Relaxed structures: FePSe

One point defect at a time was put into FePSe: P vacancy; Fe vacancy. The perfect cell has 48 atoms. Its lattice was held, and the atoms relaxed.

FePSe (P21/c), relaxed in r2SCAN:
{"group": "P2_1/c", "cell": {"a": 5.71, "b": 5.684, "c": 5.768, "beta": 112.29}, "sites": [["Fe", "4e", 0.2356, 0.0077, 0.213], ["P", "4e", 0.3578, 0.133, 0.6201], ["Se", "4e", 0.1618, 0.6273, 0.3162]]}

FePSe (P21/c), relaxed in PBEsol:
{"group": "P2_1/c", "cell": {"a": 5.661, "b": 5.631, "c": 5.728, "beta": 112.85}, "sites": [["Fe", "4e", 0.2347, 0.0083, 0.2106], ["P", "4e", 0.3591, 0.1361, 0.6171], ["Se", "4e", 0.1612, 0.6293, 0.3143]]}

A neutral P vacancy in FePSe (P21/c), 48-atom cell, spin-polarized, relaxed in r2SCAN:
47
Lattice="-3.5015 5.6844 -5.3504 3.5015 5.6844 5.3504 7.9185 0 -5.3064" pbc="T T T"
Fe 5.39 5.635 -9.095
P 4.933 4.905 -7.087
Fe 1.228 5.735 -6.886
Fe 4.276 2.912 -6.432
Fe 4.271 8.584 -6.414
P 6.272 2.055 -6.201
P 6.263 7.731 -6.21
Se 3.407 6.389 -6.071
Se 1.006 4.98 -4.595
Se 6.701 4.958 -4.566
Se 6.705 10.681 -4.558
P 3.837 3.631 -4.421
P 3.828 9.314 -4.416
Fe 5.823 2.781 -4.201
Fe 5.827 8.475 -4.198
Fe 3.18 5.62 -3.764
Fe 8.892 5.652 -3.67
P -0.532 6.465 -3.565
P 5.187 6.473 -3.553
P 5.186 0.797 -3.542
Se 2.318 2.128 -3.424
Se 8.13 2.278 -3.447
Se 2.321 7.816 -3.388
Se 7.986 7.89 -3.371
Se -0.119 3.548 -1.906
Se 5.616 3.528 -1.921
Se -0.152 9.214 -1.942
Se 5.6 9.226 -1.905
P 2.732 4.928 -1.755
P 2.728 10.567 -1.765
P 8.427 4.873 -1.671
Fe -0.982 5.739 -1.551
Fe 4.732 5.739 -1.538
Fe 2.068 8.578 -1.099
Fe 2.094 2.873 -1.043
P 4.105 2.032 -0.871
P 4.072 7.735 -0.88
Se 1.178 0.661 -0.731
Se 1.204 6.365 -0.708
Se 6.903 6.387 -0.705
Se 4.481 4.969 0.742
P 1.623 9.331 0.912
Fe 3.669 2.757 1.119
Fe 3.635 8.466 1.136
Fe 6.677 5.62 1.581
P 3.014 6.486 1.804
Fe 2.511 5.729 3.786

A neutral P vacancy in FePSe (P21/c), 48-atom cell, spin-polarized, relaxed in PBEsol (doubtful):
47
Lattice="-3.4439 5.6305 -5.2735 3.4439 5.6305 5.2735 7.878 0 -5.2889" pbc="T T T"
P 5.109 4.861 -7.3
Fe 1.364 5.663 -6.396
Fe 7.024 5.674 -6.379
Se 3.55 6.359 -6.275
P 6.126 2.051 -5.888
P 6.105 7.682 -5.92
P 3.997 3.585 -4.65
P 3.973 9.216 -4.669
Se 0.891 4.891 -4.294
Se 6.515 4.92 -4.298
Se 6.556 10.537 -4.307
Fe -2.581 5.57 -4.161
Fe 3.071 5.583 -4.167
Fe 5.921 2.766 -3.757
Fe 0.234 8.348 -3.819
Fe 5.892 8.4 -3.763
Se 8.214 2.225 -3.691
Fe 0.241 2.763 -3.734
Se 2.429 2.078 -3.603
Se 2.404 7.717 -3.631
Se 8.082 7.744 -3.616
P 5.001 0.76 -3.272
P -0.675 6.37 -3.25
P 4.975 6.405 -3.262
P 2.897 4.849 -2.019
P 8.528 4.889 -2.016
P 2.872 10.482 -2.022
Se 5.464 3.541 -1.671
Se -0.237 9.161 -1.712
Se 5.447 9.165 -1.663
Se -0.152 3.531 -1.595
Fe 2.05 2.819 -1.532
Fe 7.638 2.867 -1.545
Fe 1.975 8.488 -1.528
Fe 7.635 8.491 -1.518
Fe 4.8 5.681 -1.119
Fe 10.466 5.676 -1.127
Se 1.335 0.706 -0.976
Se 1.321 6.361 -0.968
Se 6.979 6.363 -0.969
P 3.922 2.016 -0.66
P 3.888 7.678 -0.615
P 1.782 9.214 0.608
Se 4.253 4.877 0.933
Fe 6.488 5.573 1.112
Fe 0.778 5.677 1.137
P 2.752 6.409 2.021

A neutral Fe vacancy in FePSe (P21/c), 48-atom cell, relaxed in r2SCAN:
47
Lattice="-3.5015 5.6844 -5.3504 3.5015 5.6844 5.3504 7.9185 0 -5.3064" pbc="T T T"
P 5.074 4.904 -7.292
Fe 4.266 2.881 -6.753
Fe 1.354 5.731 -6.491
Fe 7.085 5.731 -6.436
Se 3.571 6.407 -6.293
P 6.189 2.087 -5.951
P 6.392 7.652 -5.829
P 3.984 3.598 -4.671
Se 0.861 4.952 -4.38
P 3.835 9.356 -4.439
Se 6.54 10.663 -4.362
Se 6.578 4.939 -4.324
Fe -2.646 5.642 -4.175
Fe 3.055 5.616 -4.208
Fe 5.691 8.51 -3.98
Fe 0.219 2.795 -3.821
Fe 5.911 2.795 -3.807
Fe 0.201 8.479 -3.806
Se 2.353 7.762 -3.654
Se 8.086 7.83 -3.66
Se 2.423 2.129 -3.635
Se 8.11 2.138 -3.521
P 5.031 0.78 -3.3
P -0.687 6.438 -3.325
P 4.973 6.419 -3.326
P 8.727 5.102 -2.061
P 2.909 4.9 -2.024
P 2.886 10.618 -1.993
Se -0.21 3.547 -1.695
Se -0.221 9.246 -1.7
Se 5.546 9.229 -1.731
Se 5.576 3.539 -1.639
Fe 1.988 2.879 -1.526
Fe 1.993 8.57 -1.526
Fe 4.849 5.726 -1.144
Fe 10.578 5.742 -1.099
Se 1.374 6.39 -0.985
Se 7.046 6.43 -0.95
Se 1.343 0.733 -0.947
P 3.968 2.104 -0.651
P 3.961 7.792 -0.667
P 1.758 9.277 0.644
P 1.74 3.555 0.66
Se 4.349 4.959 0.973
Fe 0.875 5.631 1.132
Fe 6.544 5.638 1.16
P 2.825 6.44 2.021

A neutral Fe vacancy in FePSe (P21/c), 48-atom cell, relaxed in PBEsol:
47
Lattice="-3.4439 5.6305 -5.2735 3.4439 5.6305 5.2735 7.878 0 -5.2889" pbc="T T T"
P 5.089 4.851 -7.301
Fe 1.392 5.696 -6.403
Fe 7.041 5.671 -6.398
Se 3.614 6.388 -6.246
P 6.12 2.054 -5.903
P 6.236 7.591 -5.844
P 3.975 3.581 -4.679
P 3.882 9.265 -4.45
Se 0.884 4.908 -4.314
Se 6.54 4.885 -4.309
Se 6.534 10.557 -4.319
Fe -2.593 5.581 -4.16
Fe 3.07 5.578 -4.192
Fe 0.235 2.767 -3.766
Fe 5.852 2.766 -3.814
Fe 0.229 8.398 -3.752
Fe 5.78 8.424 -3.824
Se 8.06 7.723 -3.681
Se 2.418 2.102 -3.63
Se 2.381 7.689 -3.612
Se 8.056 2.103 -3.538
P 4.993 0.789 -3.272
P -0.686 6.401 -3.271
P 4.967 6.377 -3.272
P 8.646 4.964 -2.068
P 2.914 4.835 -2.032
P 2.883 10.508 -2.001
Se -0.21 3.529 -1.673
Se -0.22 9.158 -1.651
Se 5.466 9.181 -1.673
Se 5.556 3.51 -1.649
Fe 7.636 8.481 -1.564
Fe 1.981 2.859 -1.536
Fe 1.985 8.49 -1.524
Fe 4.821 5.663 -1.126
Fe 10.48 5.691 -1.13
Se 1.334 0.742 -0.962
Se 1.353 6.339 -0.989
Se 6.992 6.353 -0.999
P 3.924 2.08 -0.644
P 3.894 7.68 -0.636
P 1.727 3.528 0.633
P 1.766 9.22 0.601
Se 4.315 4.896 0.962
Fe 0.857 5.571 1.105
Fe 6.499 5.589 1.108
P 2.774 6.392 2.004

A neutral Fe vacancy in FePSe (P21/c), 48-atom cell, relaxed in HSE06:
47
Lattice="-3.444 5.6781 -5.2783 3.444 5.6781 5.2783 7.8622 0 -5.283" pbc="T T T"
P 5.045 4.885 -7.225
Fe 4.256 2.868 -6.678
Fe 1.369 5.685 -6.41
Fe 7.053 5.691 -6.387
Se 3.562 6.349 -6.241
P 6.194 2.111 -5.861
P 6.312 7.623 -5.894
P 3.947 3.576 -4.59
P 3.694 9.327 -4.603
Se 0.853 4.94 -4.324
Se 6.509 4.92 -4.301
Se 6.473 10.65 -4.333
Fe 3.014 5.595 -4.178
Fe -2.619 5.62 -4.135
Fe 5.618 8.48 -4.084
Fe 0.241 2.793 -3.762
Fe 5.9 2.788 -3.754
Se 7.969 7.861 -3.68
Fe 0.233 8.472 -3.742
Se 2.428 2.139 -3.605
Se 2.355 7.756 -3.634
Se 8.144 2.163 -3.389
P 4.997 0.763 -3.278
P -0.656 6.393 -3.286
P 4.944 6.384 -3.338
P 8.723 5.476 -2.12
P 2.89 4.894 -2.012
P 2.849 10.605 -1.996
Se 5.472 9.19 -1.789
Se -0.198 3.518 -1.651
Se -0.23 9.222 -1.688
Fe 1.979 2.864 -1.518
Se 5.625 3.517 -1.498
Fe 1.944 8.54 -1.544
Fe 4.821 5.71 -1.126
Fe 10.501 5.728 -1.106
Se 1.365 6.364 -1
Se 1.367 0.716 -0.931
Se 6.959 6.457 -0.94
P 3.934 7.801 -0.693
P 3.954 2.102 -0.637
P 1.72 9.239 0.623
P 1.712 3.524 0.666
Se 4.29 4.951 0.957
Fe 0.836 5.651 1.099
Fe 6.439 5.65 1.114
P 2.838 6.431 1.959
